Relaxed structures: BaSr3Cu2

In BaSr3Cu2, one Cu atom in 12 (site 2 of 2) was replaced by Zn, Pd or Au. All runs used one cell of 36 atoms, in which the atoms and the lattice relaxed.

BaSr3Cu2 (C2/m), relaxed in PBEsol:
{"group": "C2/m", "cell": {"a": 18.725, "b": 4.329, "c": 13.49, "beta": 124.66}, "sites": [["Ba", "4i", 0.1571, 0, 0.2526], ["Cu", "4i", 0.2375, 0, 0.5326], ["Cu", "4i", 0.2376, 0, 0.0328], ["Sr", "4i", 0.0887, 0.5, 0.4476], ["Sr", "4i", 0.0897, 0.5, 0.943], ["Sr", "4i", 0.1584, 0, 0.7585]]}

BaSr3Cu2 (C2/m), relaxed in HISS:
{"group": "C2/m", "cell": {"a": 19.439, "b": 4.504, "c": 14.132, "beta": 125.4}, "sites": [["Ba", "4i", 0.1566, 0, 0.2544], ["Cu", "4i", 0.2378, 0, 0.5308], ["Cu", "4i", 0.238, 0, 0.032], ["Sr", "4i", 0.0888, 0.5, 0.4495], ["Sr", "4i", 0.0904, 0.5, 0.9446], ["Sr", "4i", 0.1568, 0, 0.76]]}

BaSr3Cu2 (C2/m), relaxed in HSE06:
{"group": "C2/m", "cell": {"a": 19.351, "b": 4.486, "c": 14.045, "beta": 125.24}, "sites": [["Ba", "4i", 0.1567, 0, 0.254], ["Cu", "4i", 0.2376, 0, 0.5314], ["Cu", "4i", 0.2378, 0, 0.0325], ["Sr", "4i", 0.0888, 0.5, 0.4492], ["Sr", "4i", 0.0902, 0.5, 0.9442], ["Sr", "4i", 0.1569, 0, 0.7597]]}

Zn substituting for Cu (site 2 of 2) in BaSr3Cu2 (C2/m), 1 in 12, relaxed in r2SCAN:
36
Lattice="9.6997 -6.5954 -0.1421 -9.6997 -6.5954 0.1421 -1.5891 6.5954 -11.4252" pbc="T T T"
Cu 2.842 -2.198 -11.184
Cu 2.815 2.196 -11.155
Cu -6.885 0.003 -11.013
Sr -3.804 -4.39 -10.768
Sr -3.804 -0.006 -10.768
Sr -3.787 4.397 -10.773
Sr 3.138 -4.388 -8.798
Sr 3.138 -0.009 -8.798
Sr -6.571 -2.198 -8.634
Ba -0.614 -6.591 -8.508
Ba -0.616 -2.198 -8.516
Ba -0.614 2.194 -8.508
Sr 6.193 -2.198 -6.386
Sr -3.551 -4.464 -6.253
Sr -3.551 0.067 -6.253
Cu -0.342 -8.794 -6.052
Cu -0.384 -4.399 -6.016
Cu -0.384 0.002 -6.016
Cu -1.257 -6.609 -5.376
Cu -1.257 2.212 -5.376
Zn -1.354 -2.198 -5.296
Sr 1.909 -6.593 -5.192
Sr 1.923 -2.198 -5.187
Sr -7.791 -4.4 -5.05
Ba -0.967 -8.794 -2.915
Ba -0.963 -4.46 -2.869
Ba -0.963 0.063 -2.869
Sr 4.979 -4.387 -2.793
Sr -4.721 -6.605 -2.651
Sr -4.666 -2.198 -2.689
Sr 2.247 -10.979 -0.661
Sr 2.247 -6.609 -0.661
Sr 2.222 -2.198 -0.65
Cu 5.338 -6.592 -0.441
Cu -4.387 -8.794 -0.278
Cu -4.362 -4.401 -0.299

Zn substituting for Cu (site 2 of 2) in BaSr3Cu2 (C2/m), 1 in 12, relaxed in PBEsol:
36
Lattice="9.385 -6.5083 0.0009 -9.385 -6.5083 -0.0009 -1.7012 6.5083 -11.0996" pbc="T T T"
Cu 2.537 -2.169 -10.763
Cu -6.873 0.002 -10.74
Cu 2.512 2.167 -10.739
Sr -3.826 -4.331 -10.461
Sr -3.826 -0.008 -10.461
Sr -3.81 4.339 -10.468
Sr 2.857 -4.331 -8.438
Sr -6.537 -2.169 -8.417
Sr 2.857 -0.008 -8.438
Ba -0.69 -6.505 -8.303
Ba -0.698 -2.169 -8.31
Ba -0.69 2.166 -8.303
Sr -3.518 -4.413 -6.153
Sr -3.518 0.074 -6.153
Sr 5.911 -2.169 -6.138
Cu -0.359 -8.678 -5.921
Cu -0.402 -4.342 -5.887
Cu -0.402 0.003 -5.887
Cu -1.337 -6.522 -5.189
Cu -1.337 2.183 -5.189
Zn -1.424 -2.169 -5.122
Sr 1.772 -6.505 -4.974
Sr -7.613 -4.342 -4.975
Sr 1.791 -2.169 -4.966
Ba -1 -8.678 -2.8
Ba -0.99 -4.399 -2.756
Ba -0.99 0.06 -2.756
Sr -4.554 -6.517 -2.678
Sr 4.831 -4.33 -2.677
Sr -4.511 -2.169 -2.709
Sr 2.146 -10.835 -0.64
Sr 2.146 -6.521 -0.64
Sr 2.126 -2.169 -0.631
Cu -4.21 -8.678 -0.359
Cu 5.197 -6.504 -0.375
Cu -4.188 -4.343 -0.375

Zn substituting for Cu (site 2 of 2) in BaSr3Cu2 (C2/m), 1 in 12, relaxed in HISS:
36
Lattice="9.7476 -6.7667 -0.094 -9.7476 -6.7667 0.094 -1.6547 6.7667 -11.4963" pbc="T T T"
Cu 2.757 -2.256 -11.202
Cu 2.733 2.253 -11.176
Cu -7.014 0.002 -11.082
Sr -3.867 -4.506 -10.825
Sr -3.867 -0.005 -10.825
Sr -3.853 4.511 -10.825
Sr 3.094 -4.502 -8.797
Sr 3.094 -0.009 -8.797
Sr -6.662 -2.256 -8.682
Ba -0.654 -6.762 -8.593
Ba -0.659 -2.256 -8.601
Ba -0.654 2.251 -8.593
Sr 6.187 -2.256 -6.407
Sr -3.606 -4.577 -6.323
Sr -3.606 0.066 -6.323
Cu -0.334 -9.022 -6.116
Cu -0.381 -4.505 -6.079
Cu -0.381 -0.006 -6.079
Cu -1.32 -6.777 -5.387
Cu -1.32 2.266 -5.387
Zn -1.405 -2.256 -5.317
Sr 1.902 -6.762 -5.194
Sr 1.927 -2.256 -5.186
Sr -7.845 -4.516 -5.1
Ba -0.992 -9.022 -2.905
Ba -0.987 -4.558 -2.867
Ba -0.987 0.047 -2.867
Sr 5.006 -4.502 -2.81
Sr -4.692 -2.256 -2.754
Sr -4.742 -6.776 -2.716
Sr 2.237 -11.265 -0.677
Sr 2.237 -6.78 -0.677
Sr 2.217 -2.256 -0.665
Cu 5.39 -6.764 -0.435
Cu -4.377 -9.022 -0.322
Cu -4.358 -4.514 -0.341

Zn substituting for Cu (site 2 of 2) in BaSr3Cu2 (C2/m), 1 in 12, relaxed in HSE06:
36
Lattice="9.6984 -6.7425 -0.0681 -9.6984 -6.7425 0.0681 -1.6764 6.7425 -11.4494" pbc="T T T"
Cu 2.706 -2.248 -11.139
Cu 2.681 2.245 -11.113
Cu -7.017 0.002 -11.045
Sr -3.878 -4.49 -10.782
Sr -3.878 -0.005 -10.782
Sr -3.863 4.495 -10.784
Sr 3.049 -4.486 -8.746
Sr -6.656 -2.248 -8.656
Sr 3.049 -0.009 -8.746
Ba -0.669 -6.739 -8.56
Ba -0.678 -2.248 -8.569
Ba -0.669 2.244 -8.56
Sr 6.142 -2.248 -6.366
Sr -3.604 -4.567 -6.31
Sr -3.604 0.072 -6.31
Cu -0.339 -8.99 -6.097
Cu -0.385 -4.493 -6.062
Cu -0.385 -0.002 -6.062
Cu -1.334 -6.754 -5.36
Cu -1.334 2.259 -5.36
Zn -1.426 -2.248 -5.287
Sr 1.878 -6.738 -5.162
Sr 1.901 -2.248 -5.155
Sr -7.82 -4.5 -5.094
Ba -0.998 -8.99 -2.891
Ba -0.991 -4.546 -2.851
Ba -0.991 0.051 -2.851
Sr 4.978 -4.486 -2.789
Sr -4.67 -2.248 -2.758
Sr -4.72 -6.752 -2.72
Sr 2.225 -11.224 -0.673
Sr 2.225 -6.756 -0.673
Sr 2.205 -2.248 -0.661
Cu 5.37 -6.739 -0.424
Cu -4.328 -4.498 -0.356
Cu -4.348 -8.99 -0.338

Pd substituting for Cu (site 2 of 2) in BaSr3Cu2 (C2/m), 1 in 12, relaxed in r2SCAN:
36
Lattice="9.6319 -6.6026 -0.113 -9.6319 -6.6026 0.113 -1.6106 6.6026 -11.4081" pbc="T T T"
Cu 2.761 -2.201 -11.13
Cu 2.751 2.198 -11.116
Cu -6.881 0.002 -11.003
Sr -3.807 -4.406 -10.768
Sr -3.807 0.004 -10.768
Sr -3.807 4.402 -10.746
Sr 3.072 -4.399 -8.737
Sr 3.072 -0.002 -8.737
Sr -6.531 -2.201 -8.635
Ba -0.625 -6.609 -8.494
Ba -0.672 -2.201 -8.456
Ba -0.625 2.207 -8.494
Sr 6.125 -2.201 -6.348
Sr -3.475 -4.379 -6.228
Sr -3.475 -0.023 -6.228
Cu -0.311 -4.451 -6.069
Cu -0.311 0.049 -6.069
Cu -0.353 -8.803 -6.045
Cu -1.261 -6.613 -5.367
Cu -1.261 2.211 -5.367
Pd -1.356 -2.201 -5.267
Sr 1.888 -6.61 -5.175
Sr 1.829 -2.201 -5.164
Sr -7.744 -4.395 -5.062
Ba -0.989 -8.803 -2.924
Ba -0.979 -4.39 -2.918
Ba -0.979 -0.012 -2.918
Sr 4.922 -4.4 -2.786
Sr -4.71 -6.604 -2.673
Sr -4.647 -2.201 -2.693
Sr 2.205 -10.994 -0.652
Sr 2.205 -6.613 -0.652
Sr 2.203 -2.201 -0.638
Cu 5.283 -6.603 -0.416
Cu -4.353 -8.803 -0.302
Cu -4.349 -4.401 -0.303

Pd substituting for Cu (site 2 of 2) in BaSr3Cu2 (C2/m), 1 in 12, relaxed in PBEsol:
36
Lattice="9.3237 -6.5133 0.0365 -9.3237 -6.5133 -0.0365 -1.7323 6.5133 -11.0763" pbc="T T T"
Cu 2.462 -2.171 -10.709
Cu -6.875 0.003 -10.734
Cu 2.448 2.169 -10.698
Sr -3.836 -4.343 -10.448
Sr -3.836 0.001 -10.448
Sr -3.834 4.342 -10.433
Sr 2.786 -4.34 -8.374
Sr -6.522 -2.171 -8.424
Sr 2.786 -0.002 -8.374
Ba -0.71 -6.515 -8.285
Ba -0.71 2.173 -8.285
Ba -0.739 -2.171 -8.245
Sr -3.457 -4.32 -6.126
Sr 5.843 -2.171 -6.097
Sr -3.457 -0.022 -6.126
Cu -0.38 -8.684 -5.909
Cu -0.351 -4.382 -5.922
Cu -0.351 0.04 -5.922
Cu -1.354 -6.522 -5.177
Cu -1.354 2.18 -5.177
Pd -1.466 -2.171 -5.056
Sr -7.581 -4.336 -4.986
Sr 1.743 -6.519 -4.95
Sr 1.688 -2.171 -4.937
Ba -1.026 -8.684 -2.803
Ba -1.018 -4.337 -2.792
Ba -1.018 -0.005 -2.792
Sr -4.538 -6.515 -2.706
Sr 4.785 -4.34 -2.67
Sr -4.469 -2.171 -2.731
Sr 2.116 -10.844 -0.637
Sr 2.116 -6.525 -0.637
Sr 2.111 -2.171 -0.626
Cu -4.173 -8.684 -0.39
Cu 5.158 -6.513 -0.355
Cu -4.166 -4.342 -0.391

Pd substituting for Cu (site 2 of 2) in BaSr3Cu2 (C2/m), 1 in 12, relaxed in HISS:
36
Lattice="9.6792 -6.7734 -0.078 -9.6792 -6.7734 0.078 -1.6607 6.7734 -11.4723" pbc="T T T"
Cu 2.695 -2.258 -11.144
Cu -6.99 0.001 -11.062
Cu 2.689 2.256 -11.14
Sr -3.85 -4.521 -10.817
Sr -3.85 0.005 -10.817
Sr -3.854 4.516 -10.797
Sr 3.049 -4.518 -8.737
Sr -6.609 -2.258 -8.678
Sr 3.049 0.003 -8.737
Ba -0.659 -6.782 -8.566
Ba -0.659 2.267 -8.566
Ba -0.69 -2.258 -8.523
Sr 6.121 -2.258 -6.373
Sr -3.509 -4.465 -6.28
Sr -3.509 -0.051 -6.28
Cu -0.346 -9.031 -6.1
Cu -0.302 -4.555 -6.123
Cu -0.302 0.039 -6.123
Cu -1.323 -6.778 -5.375
Cu -1.323 2.263 -5.375
Pd -1.392 -2.258 -5.298
Sr 1.887 -6.781 -5.177
Sr 1.816 -2.258 -5.169
Sr -7.792 -4.508 -5.099
Ba -1.01 -9.031 -2.913
Ba -1.006 -4.49 -2.924
Ba -1.006 -0.026 -2.924
Sr 4.951 -4.517 -2.812
Sr -4.728 -6.772 -2.734
Sr -4.687 -2.258 -2.742
Sr 2.195 -11.283 -0.665
Sr 2.195 -6.78 -0.665
Sr 2.2 -2.258 -0.658
Cu 5.337 -6.775 -0.419
Cu -4.339 -9.031 -0.347
Cu -4.342 -4.514 -0.341

Pd substituting for Cu (site 2 of 2) in BaSr3Cu2 (C2/m), 1 in 12, relaxed in HSE06:
36
Lattice="9.6349 -6.7453 -0.0519 -9.6349 -6.7453 0.0519 -1.6837 6.7453 -11.4273" pbc="T T T"
Cu 2.645 -2.248 -11.084
Cu 2.639 2.247 -11.079
Cu -6.996 0.002 -11.027
Sr -3.863 -4.502 -10.775
Sr -3.863 0.005 -10.775
Sr -3.866 4.497 -10.754
Sr 3.005 -4.499 -8.688
Sr -6.609 -2.248 -8.655
Sr 3.006 0.002 -8.688
Ba -0.675 -6.752 -8.535
Ba -0.705 -2.248 -8.492
Ba -0.675 2.256 -8.535
Sr -3.511 -4.449 -6.267
Sr 6.079 -2.248 -6.334
Sr -3.511 -0.048 -6.267
Cu -0.352 -8.994 -6.083
Cu -0.312 -4.535 -6.103
Cu -0.312 0.038 -6.103
Cu -1.339 -6.751 -5.349
Pd -1.408 -2.248 -5.268
Cu -1.339 2.254 -5.349
Sr 1.862 -6.752 -5.147
Sr -7.773 -4.49 -5.095
Sr 1.795 -2.248 -5.137
Ba -1.016 -8.994 -2.9
Ba -1.014 -4.472 -2.909
Ba -1.013 -0.025 -2.909
Sr 4.928 -4.498 -2.79
Sr -4.707 -6.744 -2.739
Sr -4.662 -2.248 -2.75
Sr 2.186 -11.235 -0.663
Sr 2.186 -6.753 -0.663
Sr 2.189 -2.248 -0.655
Cu -4.312 -8.994 -0.363
Cu 5.321 -6.747 -0.409
Cu -4.314 -4.495 -0.357

Au substituting for Cu (site 2 of 2) in BaSr3Cu2 (C2/m), 1 in 12, relaxed in r2SCAN:
36
Lattice="9.6405 -6.6205 -0.1041 -9.6405 -6.6205 0.1041 -1.623 6.6205 -11.4027" pbc="T T T"
Cu 2.766 -2.207 -11.133
Cu 2.738 2.203 -11.105
Cu -6.902 0.003 -11.001
Sr -3.825 -4.412 -10.752
Sr -3.825 -0.001 -10.752
Sr -3.812 4.414 -10.748
Sr 3.06 -4.403 -8.737
Sr 3.06 -0.01 -8.737
Sr -6.554 -2.207 -8.628
Ba -0.63 -6.629 -8.503
Ba -0.677 -2.207 -8.476
Ba -0.63 2.215 -8.503
Sr 6.128 -2.207 -6.343
Sr -3.513 -4.451 -6.239
Sr -3.513 0.037 -6.239
Cu -0.345 -8.827 -6.051
Cu -0.321 -4.49 -6.066
Cu -0.321 0.077 -6.066
Cu -1.265 -6.646 -5.368
Cu -1.265 2.233 -5.368
Sr 1.894 -6.63 -5.169
Au -1.438 -2.207 -5.238
Sr 1.838 -2.207 -5.162
Sr -7.747 -4.404 -5.065
Ba -0.984 -8.827 -2.916
Ba -0.972 -4.458 -2.884
Ba -0.972 0.045 -2.884
Sr 4.928 -4.405 -2.773
Sr -4.713 -6.63 -2.669
Sr -4.622 -2.207 -2.707
Sr 2.219 -11.014 -0.654
Sr 2.219 -6.641 -0.654
Sr 2.198 -2.207 -0.645
Cu 5.297 -6.618 -0.413
Cu -4.366 -8.827 -0.294
Cu -4.344 -4.416 -0.309

Au substituting for Cu (site 2 of 2) in BaSr3Cu2 (C2/m), 1 in 12, relaxed in PBEsol:
36
Lattice="9.3379 -6.5305 0.0406 -9.3379 -6.5305 -0.0406 -1.7397 6.5305 -11.0781" pbc="T T T"
Cu 2.471 -2.177 -10.719
Cu -6.897 0.003 -10.735
Cu 2.441 2.174 -10.694
Sr -3.856 -4.349 -10.442
Sr -3.856 -0.004 -10.442
Sr -3.841 4.354 -10.445
Sr 2.779 -4.344 -8.38
Sr -6.542 -2.177 -8.416
Sr 2.779 -0.01 -8.38
Ba -0.714 -6.537 -8.301
Ba -0.755 -2.177 -8.265
Ba -0.714 2.183 -8.301
Sr -3.491 -4.399 -6.138
Sr 5.853 -2.177 -6.095
Sr -3.491 0.046 -6.138
Cu -0.364 -8.707 -5.921
Cu -0.353 -4.421 -5.927
Cu -0.353 0.068 -5.927
Cu -1.347 -6.556 -5.184
Cu -1.347 2.202 -5.184
Sr 1.756 -6.54 -4.951
Sr -7.582 -4.344 -4.991
Au -1.53 -2.177 -5.05
Sr 1.704 -2.177 -4.94
Ba -1.016 -8.707 -2.8
Ba -1.002 -4.405 -2.765
Ba -1.002 0.052 -2.765
Sr -4.547 -6.54 -2.697
Sr 4.791 -4.344 -2.656
Sr -4.455 -2.177 -2.738
Sr 2.128 -10.863 -0.635
Sr 2.128 -6.551 -0.635
Sr 2.107 -2.177 -0.628
Cu -4.193 -8.707 -0.377
Cu -4.171 -4.358 -0.39
Cu 5.167 -6.527 -0.349

Au substituting for Cu (site 2 of 2) in BaSr3Cu2 (C2/m), 1 in 12, relaxed in HISS:
36
Lattice="9.6903 -6.7884 -0.0685 -9.6903 -6.7884 0.0685 -1.6742 6.7884 -11.4794" pbc="T T T"
Cu 2.692 -2.263 -11.155
Cu -7.016 0.002 -11.071
Cu 2.675 2.261 -11.139
Sr -3.872 -4.527 -10.817
Sr -3.872 0.001 -10.817
Sr -3.867 4.526 -10.812
Sr 3.037 -4.521 -8.746
Sr -6.635 -2.263 -8.681
Sr 3.037 -0.005 -8.746
Ba -0.669 -6.798 -8.584
Ba -0.699 -2.263 -8.558
Ba -0.669 2.272 -8.584
Sr 6.127 -2.263 -6.374
Sr -3.551 -4.54 -6.299
Sr -3.551 0.015 -6.299
Cu -0.34 -9.051 -6.112
Cu -0.312 -4.588 -6.126
Cu -0.312 0.062 -6.126
Cu -1.323 -6.807 -5.383
Cu -1.323 2.282 -5.383
Au -1.449 -2.263 -5.289
Sr 1.893 -6.801 -5.176
Sr 1.845 -2.263 -5.17
Sr -7.798 -4.513 -5.107
Ba -1.004 -9.051 -2.909
Ba -0.996 -4.548 -2.898
Ba -0.996 0.022 -2.898
Sr 4.957 -4.519 -2.799
Sr -4.668 -2.263 -2.756
Sr -4.733 -6.795 -2.731
Sr 2.205 -11.299 -0.665
Sr 2.205 -6.803 -0.665
Sr 2.195 -2.263 -0.66
Cu 5.347 -6.787 -0.412
Cu -4.353 -9.051 -0.338
Cu -4.343 -4.527 -0.344

Au substituting for Cu (site 2 of 2) in BaSr3Cu2 (C2/m), 1 in 12, relaxed in HSE06:
36
Lattice="9.644 -6.762 -0.0419 -9.644 -6.762 0.0419 -1.6974 6.762 -11.4309" pbc="T T T"
Cu 2.642 -2.254 -11.092
Cu 2.623 2.252 -11.074
Cu -7.021 0.002 -11.032
Sr -3.886 -4.509 -10.771
Sr -3.886 0.001 -10.771
Sr -3.879 4.508 -10.766
Sr 2.991 -4.502 -8.693
Sr -6.634 -2.254 -8.653
Sr 2.991 -0.006 -8.693
Ba -0.684 -6.771 -8.552
Ba -0.684 2.263 -8.552
Ba -0.717 -2.254 -8.523
Sr -3.552 -4.528 -6.285
Sr 6.084 -2.254 -6.333
Sr -3.552 0.02 -6.285
Cu -0.344 -9.016 -6.093
Cu -0.319 -4.572 -6.108
Cu -0.319 0.064 -6.108
Cu -1.337 -6.782 -5.355
Cu -1.337 2.274 -5.355
Au -1.474 -2.254 -5.254
Sr 1.868 -6.774 -5.143
Sr -7.776 -4.496 -5.101
Sr 1.819 -2.254 -5.137
Ba -1.01 -9.016 -2.894
Ba -1.001 -4.534 -2.88
Ba -1.001 0.026 -2.88
Sr 4.932 -4.501 -2.777
Sr -4.642 -2.254 -2.763
Sr -4.712 -6.769 -2.735
Sr 2.196 -11.254 -0.663
Sr 2.196 -6.778 -0.663
Sr 2.183 -2.254 -0.657
Cu -4.326 -9.016 -0.353
Cu 5.33 -6.76 -0.402
Cu -4.314 -4.509 -0.36
